Relaxed structures: Ta2TiMoSi4

A uniaxial stress strained Ta2TiMoSi4 along [010]. Positive strain is tensile. Indices refer to the conventional cell of the ordered crystal (Pmm2). The atoms and the rest of the lattice relaxed, so that the only stress is the imposed one.

Ta2TiMoSi4 (Pmm2), relaxed in PBEsol (VASP):
{"group": "Pmm2", "cell": {"a": 2.983, "b": 7.946, "c": 5.089}, "sites": [["Mo", "1c", 0.5, 0, 0.4709], ["Si", "2g", 0, 0.2436, 0.6207], ["Si", "2h", 0.5, 0.249, 0.1448], ["Ta", "1a", 0, 0, 0.9672], ["Ta", "1b", 0, 0.5, 0.9653], ["Ti", "1d", 0.5, 0.5, 0.4716]]}

Ta2TiMoSi4 (Pmm2), relaxed in LDA (our DFT code):
{"group": "Pmm2", "cell": {"a": 2.964, "b": 7.889, "c": 5.055}, "sites": [["Mo", "1c", 0.5, 0, 0.4708], ["Si", "2g", 0, 0.2438, 0.6206], ["Si", "2h", 0.5, 0.249, 0.1447], ["Ta", "1a", 0, 0, 0.9672], ["Ta", "1b", 0, 0.5, 0.9654], ["Ti", "1d", 0.5, 0.5, 0.4719]]}

Ta2TiMoSi4 (Pmm2), relaxed in r2SCAN+SOC (our DFT code):
{"group": "Pmm2", "cell": {"a": 2.999, "b": 7.912, "c": 5.154}, "sites": [["Mo", "1c", 0.5, 0, 0.4703], ["Si", "2g", 0, 0.2425, 0.6209], ["Si", "2h", 0.5, 0.2486, 0.1456], ["Ta", "1a", 0, 0, 0.9665], ["Ta", "1b", 0, 0.5, 0.965], ["Ti", "1d", 0.5, 0.5, 0.4712]]}

Ta2TiMoSi4 (Pmm2), relaxed in HSE06 (our DFT code):
{"group": "Pmm2", "cell": {"a": 2.976, "b": 7.883, "c": 5.179}, "sites": [["Mo", "1c", 0.5, 0, 0.4696], ["Si", "2g", 0, 0.2413, 0.621], ["Si", "2h", 0.5, 0.2482, 0.1476], ["Ta", "1a", 0, 0, 0.9654], ["Ta", "1b", 0, 0.5, 0.9636], ["Ti", "1d", 0.5, 0.5, 0.4701]]}

Ta2TiMoSi4 (Pmm2), relaxed in HISS (our DFT code):
{"group": "Pmm2", "cell": {"a": 2.963, "b": 7.846, "c": 5.167}, "sites": [["Mo", "1c", 0.5, 0, 0.4697], ["Si", "2g", 0, 0.2412, 0.6207], ["Si", "2h", 0.5, 0.2484, 0.1483], ["Ta", "1a", 0, 0, 0.9653], ["Ta", "1b", 0, 0.5, 0.9634], ["Ti", "1d", 0.5, 0.5, 0.4698]]}

Ta2TiMoSi4 (Pmm2), -1% uniaxial strain along [010], relaxed in r2SCAN (our DFT code):
{"group": "Pmm2", "cell": {"a": 3.003, "b": 7.833, "c": 5.2}, "sites": [["Mo", "1c", 0.5, 0, 0.4697], ["Si", "2g", 0, 0.2423, 0.6213], ["Si", "2h", 0.5, 0.2486, 0.1465], ["Ta", "1a", 0, 0, 0.9658], ["Ta", "1b", 0, 0.5, 0.9641], ["Ti", "1d", 0.5, 0.5, 0.4708]]}

Ta2TiMoSi4 (Pmm2), -1% uniaxial strain along [010], relaxed in PBEsol (VASP):
{"group": "Pmm2", "cell": {"a": 2.985, "b": 7.867, "c": 5.133}, "sites": [["Mo", "1c", 0.5, 0, 0.4702], ["Si", "2g", 0, 0.2435, 0.6212], ["Si", "2h", 0.5, 0.2489, 0.1456], ["Ta", "1a", 0, 0, 0.9665], ["Ta", "1b", 0, 0.5, 0.9646], ["Ti", "1d", 0.5, 0.5, 0.4711]]}

Ta2TiMoSi4 (Pmm2), -1% uniaxial strain along [010], relaxed in LDA (our DFT code):
{"group": "Pmm2", "cell": {"a": 2.967, "b": 7.81, "c": 5.096}, "sites": [["Mo", "1c", 0.5, 0, 0.4703], ["Si", "2g", 0, 0.2437, 0.621], ["Si", "2h", 0.5, 0.249, 0.1454], ["Ta", "1a", 0, 0, 0.9666], ["Ta", "1b", 0, 0.5, 0.9648], ["Ti", "1d", 0.5, 0.5, 0.4715]]}

Ta2TiMoSi4 (Pmm2), -1% uniaxial strain along [010], relaxed in r2SCAN+SOC (our DFT code):
{"group": "Pmm2", "cell": {"a": 3.003, "b": 7.833, "c": 5.197}, "sites": [["Mo", "1c", 0.5, 0, 0.4697], ["Si", "2g", 0, 0.2424, 0.6215], ["Si", "2h", 0.5, 0.2486, 0.1463], ["Ta", "1a", 0, 0, 0.9659], ["Ta", "1b", 0, 0.5, 0.9642], ["Ti", "1d", 0.5, 0.5, 0.4707]]}

Ta2TiMoSi4 (Pmm2), -1% uniaxial strain along [010], relaxed in HSE06 (our DFT code):
{"group": "Pmm2", "cell": {"a": 2.988, "b": 7.804, "c": 5.204}, "sites": [["Mo", "1c", 0.5, 0, 0.4695], ["Si", "2g", 0, 0.2416, 0.621], ["Si", "2h", 0.5, 0.2484, 0.1479], ["Ta", "1a", 0, 0, 0.9652], ["Ta", "1b", 0, 0.5, 0.9632], ["Ti", "1d", 0.5, 0.5, 0.4702]]}

Ta2TiMoSi4 (Pmm2), -1% uniaxial strain along [010], relaxed in HISS (our DFT code):
{"group": "Pmm2", "cell": {"a": 2.977, "b": 7.768, "c": 5.193}, "sites": [["Mo", "1c", 0.5, 0, 0.4694], ["Si", "2g", 0, 0.2414, 0.6209], ["Si", "2h", 0.5, 0.2486, 0.1485], ["Ta", "1a", 0, 0, 0.9649], ["Ta", "1b", 0, 0.5, 0.9629], ["Ti", "1d", 0.5, 0.5, 0.4699]]}

Ta2TiMoSi4 (Pmm2), -0.5% uniaxial strain along [010], relaxed in r2SCAN (our DFT code):
{"group": "Pmm2", "cell": {"a": 3.0, "b": 7.873, "c": 5.179}, "sites": [["Mo", "1c", 0.5, 0, 0.47], ["Si", "2g", 0, 0.2423, 0.6211], ["Si", "2h", 0.5, 0.2486, 0.1462], ["Ta", "1a", 0, 0, 0.9661], ["Ta", "1b", 0, 0.5, 0.9644], ["Ti", "1d", 0.5, 0.5, 0.4709]]}

Ta2TiMoSi4 (Pmm2), -0.5% uniaxial strain along [010], relaxed in PBEsol (VASP):
{"group": "Pmm2", "cell": {"a": 2.983, "b": 7.906, "c": 5.112}, "sites": [["Mo", "1c", 0.5, 0, 0.4705], ["Si", "2g", 0, 0.2435, 0.621], ["Si", "2h", 0.5, 0.2489, 0.1452], ["Ta", "1a", 0, 0, 0.9668], ["Ta", "1b", 0, 0.5, 0.9649], ["Ti", "1d", 0.5, 0.5, 0.4713]]}

Ta2TiMoSi4 (Pmm2), -0.5% uniaxial strain along [010], relaxed in LDA (our DFT code):
{"group": "Pmm2", "cell": {"a": 2.966, "b": 7.85, "c": 5.075}, "sites": [["Mo", "1c", 0.5, 0, 0.4705], ["Si", "2g", 0, 0.2437, 0.6208], ["Si", "2h", 0.5, 0.249, 0.1451], ["Ta", "1a", 0, 0, 0.9669], ["Ta", "1b", 0, 0.5, 0.9651], ["Ti", "1d", 0.5, 0.5, 0.4717]]}

Ta2TiMoSi4 (Pmm2), -0.5% uniaxial strain along [010], relaxed in r2SCAN+SOC (our DFT code):
{"group": "Pmm2", "cell": {"a": 3.001, "b": 7.873, "c": 5.175}, "sites": [["Mo", "1c", 0.5, 0, 0.47], ["Si", "2g", 0, 0.2424, 0.6212], ["Si", "2h", 0.5, 0.2486, 0.1459], ["Ta", "1a", 0, 0, 0.9662], ["Ta", "1b", 0, 0.5, 0.9646], ["Ti", "1d", 0.5, 0.5, 0.471]]}

Ta2TiMoSi4 (Pmm2), -0.5% uniaxial strain along [010], relaxed in HSE06 (our DFT code):
{"group": "Pmm2", "cell": {"a": 2.982, "b": 7.843, "c": 5.19}, "sites": [["Mo", "1c", 0.5, 0, 0.4696], ["Si", "2g", 0, 0.2415, 0.621], ["Si", "2h", 0.5, 0.2483, 0.1477], ["Ta", "1a", 0, 0, 0.9653], ["Ta", "1b", 0, 0.5, 0.9635], ["Ti", "1d", 0.5, 0.5, 0.4702]]}

Ta2TiMoSi4 (Pmm2), -0.5% uniaxial strain along [010], relaxed in HISS (our DFT code):
{"group": "Pmm2", "cell": {"a": 2.972, "b": 7.807, "c": 5.175}, "sites": [["Mo", "1c", 0.5, 0, 0.4696], ["Si", "2g", 0, 0.2412, 0.6206], ["Si", "2h", 0.5, 0.2485, 0.1484], ["Ta", "1a", 0, 0, 0.9651], ["Ta", "1b", 0, 0.5, 0.9633], ["Ti", "1d", 0.5, 0.5, 0.47]]}

Ta2TiMoSi4 (Pmm2), +0.5% uniaxial strain along [010], relaxed in r2SCAN (our DFT code):
{"group": "Pmm2", "cell": {"a": 2.997, "b": 7.952, "c": 5.137}, "sites": [["Mo", "1c", 0.5, 0, 0.4706], ["Si", "2g", 0, 0.2424, 0.6206], ["Si", "2h", 0.5, 0.2486, 0.1455], ["Ta", "1a", 0, 0, 0.9667], ["Ta", "1b", 0, 0.5, 0.9651], ["Ti", "1d", 0.5, 0.5, 0.4713]]}

Ta2TiMoSi4 (Pmm2), +0.5% uniaxial strain along [010], relaxed in PBEsol (VASP):
{"group": "Pmm2", "cell": {"a": 2.98, "b": 7.986, "c": 5.07}, "sites": [["Mo", "1c", 0.5, 0, 0.4711], ["Si", "2g", 0, 0.2437, 0.6206], ["Si", "2h", 0.5, 0.249, 0.1446], ["Ta", "1a", 0, 0, 0.9674], ["Ta", "1b", 0, 0.5, 0.9655], ["Ti", "1d", 0.5, 0.5, 0.4718]]}

Ta2TiMoSi4 (Pmm2), +0.5% uniaxial strain along [010], relaxed in LDA (our DFT code):
{"group": "Pmm2", "cell": {"a": 2.962, "b": 7.929, "c": 5.036}, "sites": [["Mo", "1c", 0.5, 0, 0.471], ["Si", "2g", 0, 0.2438, 0.6204], ["Si", "2h", 0.5, 0.249, 0.1444], ["Ta", "1a", 0, 0, 0.9675], ["Ta", "1b", 0, 0.5, 0.9657], ["Ti", "1d", 0.5, 0.5, 0.472]]}

Ta2TiMoSi4 (Pmm2), +0.5% uniaxial strain along [010], relaxed in r2SCAN+SOC (our DFT code):
{"group": "Pmm2", "cell": {"a": 2.998, "b": 7.952, "c": 5.132}, "sites": [["Mo", "1c", 0.5, 0, 0.4706], ["Si", "2g", 0, 0.2425, 0.6207], ["Si", "2h", 0.5, 0.2487, 0.1452], ["Ta", "1a", 0, 0, 0.9668], ["Ta", "1b", 0, 0.5, 0.9653], ["Ti", "1d", 0.5, 0.5, 0.4714]]}

Ta2TiMoSi4 (Pmm2), +0.5% uniaxial strain along [010], relaxed in HSE06 (our DFT code):
{"group": "Pmm2", "cell": {"a": 2.971, "b": 7.922, "c": 5.168}, "sites": [["Mo", "1c", 0.5, 0, 0.4697], ["Si", "2g", 0, 0.2412, 0.6211], ["Si", "2h", 0.5, 0.2481, 0.1473], ["Ta", "1a", 0, 0, 0.9656], ["Ta", "1b", 0, 0.5, 0.9638], ["Ti", "1d", 0.5, 0.5, 0.4702]]}

Ta2TiMoSi4 (Pmm2), +0.5% uniaxial strain along [010], relaxed in HISS (our DFT code):
{"group": "Pmm2", "cell": {"a": 2.982, "b": 7.885, "c": 5.114}, "sites": [["Mo", "1c", 0.5, 0, 0.4699], ["Si", "2g", 0, 0.2412, 0.6201], ["Si", "2h", 0.5, 0.2485, 0.1472], ["Ta", "1a", 0, 0, 0.9659], ["Ta", "1b", 0, 0.5, 0.9646], ["Ti", "1d", 0.5, 0.5, 0.471]]}

Ta2TiMoSi4 (Pmm2), +1% uniaxial strain along [010], relaxed in r2SCAN (our DFT code):
{"group": "Pmm2", "cell": {"a": 2.997, "b": 7.991, "c": 5.112}, "sites": [["Mo", "1c", 0.5, 0, 0.471], ["Si", "2g", 0, 0.2425, 0.6203], ["Si", "2h", 0.5, 0.2487, 0.1452], ["Ta", "1a", 0, 0, 0.9671], ["Ta", "1b", 0, 0.5, 0.9655], ["Ti", "1d", 0.5, 0.5, 0.4717]]}

Ta2TiMoSi4 (Pmm2), +1% uniaxial strain along [010], relaxed in PBEsol (VASP):
{"group": "Pmm2", "cell": {"a": 2.978, "b": 8.025, "c": 5.052}, "sites": [["Mo", "1c", 0.5, 0, 0.4712], ["Si", "2g", 0, 0.2437, 0.6205], ["Si", "2h", 0.5, 0.249, 0.1443], ["Ta", "1a", 0, 0, 0.9677], ["Ta", "1b", 0, 0.5, 0.9656], ["Ti", "1d", 0.5, 0.5, 0.4719]]}

Ta2TiMoSi4 (Pmm2), +1% uniaxial strain along [010], relaxed in LDA (our DFT code):
{"group": "Pmm2", "cell": {"a": 2.96, "b": 7.968, "c": 5.018}, "sites": [["Mo", "1c", 0.5, 0, 0.4713], ["Si", "2g", 0, 0.2439, 0.6203], ["Si", "2h", 0.5, 0.2491, 0.1442], ["Ta", "1a", 0, 0, 0.9678], ["Ta", "1b", 0, 0.5, 0.9659], ["Ti", "1d", 0.5, 0.5, 0.4721]]}

Ta2TiMoSi4 (Pmm2), +1% uniaxial strain along [010], relaxed in r2SCAN+SOC (our DFT code):
{"group": "Pmm2", "cell": {"a": 2.997, "b": 7.991, "c": 5.11}, "sites": [["Mo", "1c", 0.5, 0, 0.4709], ["Si", "2g", 0, 0.2426, 0.6204], ["Si", "2h", 0.5, 0.2488, 0.1449], ["Ta", "1a", 0, 0, 0.9671], ["Ta", "1b", 0, 0.5, 0.9657], ["Ti", "1d", 0.5, 0.5, 0.4717]]}

Ta2TiMoSi4 (Pmm2), +1% uniaxial strain along [010], relaxed in HSE06 (our DFT code):
{"group": "Pmm2", "cell": {"a": 2.966, "b": 7.962, "c": 5.157}, "sites": [["Mo", "1c", 0.5, 0, 0.4698], ["Si", "2g", 0, 0.2411, 0.6211], ["Si", "2h", 0.5, 0.248, 0.1471], ["Ta", "1a", 0, 0, 0.9658], ["Ta", "1b", 0, 0.5, 0.9639], ["Ti", "1d", 0.5, 0.5, 0.4701]]}

Ta2TiMoSi4 (Pmm2), +1% uniaxial strain along [010], relaxed in HISS (our DFT code):
{"group": "Pmm2", "cell": {"a": 2.98, "b": 7.925, "c": 5.099}, "sites": [["Mo", "1c", 0.5, 0, 0.4699], ["Si", "2g", 0, 0.2411, 0.6202], ["Si", "2h", 0.5, 0.2484, 0.1469], ["Ta", "1a", 0, 0, 0.9661], ["Ta", "1b", 0, 0.5, 0.9648], ["Ti", "1d", 0.5, 0.5, 0.471]]}

Ta2TiMoSi4 (Pmm2), +1% uniaxial strain along [010], other dimensions held, relaxed in r2SCAN (our DFT code):
{"group": "Pmm2", "cell": {"a": 2.999, "b": 7.991, "c": 5.159}, "sites": [["Mo", "1c", 0.5, 0, 0.4704], ["Si", "2g", 0, 0.242, 0.621], ["Si", "2h", 0.5, 0.2485, 0.1457], ["Ta", "1a", 0, 0, 0.9665], ["Ta", "1b", 0, 0.5, 0.9648], ["Ti", "1d", 0.5, 0.5, 0.471]]}

Ta2TiMoSi4 (Pmm2), +1% uniaxial strain along [010], other dimensions held, relaxed in PBEsol (VASP):
{"group": "Pmm2", "cell": {"a": 2.982, "b": 8.025, "c": 5.09}, "sites": [["Mo", "1c", 0.5, 0, 0.4709], ["Si", "2g", 0, 0.2433, 0.6209], ["Si", "2h", 0.5, 0.2488, 0.1447], ["Ta", "1a", 0, 0, 0.9673], ["Ta", "1b", 0, 0.5, 0.9651], ["Ti", "1d", 0.5, 0.5, 0.4714]]}

Ta2TiMoSi4 (Pmm2), +1% uniaxial strain along [010], other dimensions held, relaxed in LDA (our DFT code):
{"group": "Pmm2", "cell": {"a": 2.965, "b": 7.968, "c": 5.054}, "sites": [["Mo", "1c", 0.5, 0, 0.4709], ["Si", "2g", 0, 0.2435, 0.6208], ["Si", "2h", 0.5, 0.2489, 0.1446], ["Ta", "1a", 0, 0, 0.9674], ["Ta", "1b", 0, 0.5, 0.9653], ["Ti", "1d", 0.5, 0.5, 0.4717]]}

Ta2TiMoSi4 (Pmm2), +1% uniaxial strain along [010], other dimensions held, relaxed in r2SCAN+SOC (our DFT code):
{"group": "Pmm2", "cell": {"a": 2.999, "b": 7.991, "c": 5.154}, "sites": [["Mo", "1c", 0.5, 0, 0.4705], ["Si", "2g", 0, 0.2421, 0.6211], ["Si", "2h", 0.5, 0.2485, 0.1454], ["Ta", "1a", 0, 0, 0.9666], ["Ta", "1b", 0, 0.5, 0.965], ["Ti", "1d", 0.5, 0.5, 0.471]]}

Ta2TiMoSi4 (Pmm2), +1% uniaxial strain along [010], other dimensions held, relaxed in HSE06 (our DFT code):
{"group": "Pmm2", "cell": {"a": 2.976, "b": 7.962, "c": 5.179}, "sites": [["Mo", "1c", 0.5, 0, 0.4698], ["Si", "2g", 0, 0.2408, 0.6211], ["Si", "2h", 0.5, 0.248, 0.1472], ["Ta", "1a", 0, 0, 0.9657], ["Ta", "1b", 0, 0.5, 0.9638], ["Ti", "1d", 0.5, 0.5, 0.4701]]}

Ta2TiMoSi4 (Pmm2), +1% uniaxial strain along [010], other dimensions held, relaxed in HISS (our DFT code):
{"group": "Pmm2", "cell": {"a": 2.982, "b": 7.925, "c": 5.133}, "sites": [["Mo", "1c", 0.5, 0, 0.4698], ["Si", "2g", 0, 0.2407, 0.6204], ["Si", "2h", 0.5, 0.2483, 0.1472], ["Ta", "1a", 0, 0, 0.9658], ["Ta", "1b", 0, 0.5, 0.9644], ["Ti", "1d", 0.5, 0.5, 0.4707]]}
